Relaxed structures: InP

The crystal structure of InP was changed from wurtzite to WC type or zinc blende. The composition was held, and the atoms and the lattice relaxed within each structure's symmetry.

InP (P-6m2), unstable to distortion according to a learned potential, relaxed in PBE (VASP):
{"group": "P-6m2", "cell": {"a": 3.865, "c": 3.422}, "sites": [["In", "1a", 0, 0, 0], ["P", "1d", "1/3", "2/3", 0.5]]}
